InGa2Al3Se3S3 (P31m)

This crystal was built from GaAlSeS (P3m1) by replacing 33.3% of the Ga by In in an ordered pattern.

How was it computed?
HSE06+D3: hybrid DFT (VASP), gave the structure
r2SCAN+D3(BJ): meta-GGA DFT (our DFT code), relaxed for itself
PET-MAD-S 1.6+D3(BJ): machine-learned potential, relaxed for itself

Computing times, on virtual CPUs of a shared AMD EPYC server
Method | k-points | One run
HSE06+D3 (VASP) | 3×3×2 | not given
r2SCAN+D3(BJ) (our DFT code) | 5×5×4 | not given
MS2 (GPAW) | 5×5×4 | 5.3 min on 4 CPUs
TASK (GPAW) | 5×5×4 | 3.6 min on 2 CPUs
TPSSh (VASP) | 3×3×2 | not given
PET-MAD-S 1.6+D3(BJ) | n/a | under 1 s on 1 CPU
One run is the wall time to compute the 12-atom cell from scratch, at fixed geometry with those k-points, plus any analysis of its bands, orbitals and charges, which differs between methods. Semilocal runs correct the energies, forces and stresses of HSE06+D3 (VASP) for a coarse k-mesh, and a single run's time leaves them out.

The formation energy's elemental references include the S8 molecule. HSE06+D3 (VASP): In tests on layered crystals, this functional mostly had a layer's own lattice within 1%, but put the layers 2 to 3% too far apart. The HSE06+D3 k-mesh is coarse, which can put its gap about 0.05 eV off.

Where are the atoms?
The crystal is trigonal (P31m). Its primitive cell in extended XYZ format, in Å:
12
Lattice="0 6.4247 0 -5.5639 3.2123 0 0 0 8.1965" pbc="T T T"
Al 0 0 2.544
Al -1.855 3.212 2.417
Al -3.709 6.425 2.417
S -3.685 4.297 3.412
S 0 4.255 3.412
S -1.879 1.085 3.412
In 0 0 8.123
Ga -1.855 3.212 8.1
Ga -3.709 6.425 8.1
Se 0 2.262 6.845
Se -1.959 5.294 6.845
Se -3.605 2.081 6.845

What does the calculation predict?
Property | HSE06+D3 | r2SCAN+D3(BJ) | PET-MAD-S 1.6+D3(BJ)
Band gap (eV) | 2.26 | 1.67 | n/a
Formation energy (eV/atom) | n/a | −0.840 | −0.849
Volume per atom (Å³) | 24.42 | 23.95 | 23.63
Bulk modulus (GPa) | n/a | n/a | 32
Harmonic-mean electron mass (m_e) | n/a | 0.535 | n/a

In HSE06+D3 the valence edge is mainly Se p and S p. rVV10 in our DFT code disagrees on the harmonic-mean electron mass, giving 0.167 m_e. Local-orbital LDA in the program SIESTA disagrees on the band gap, giving 0.98 eV.

What is known of its stability?
At 0 K, HSE06+D3 finds no imaginary vibration at the zone centre.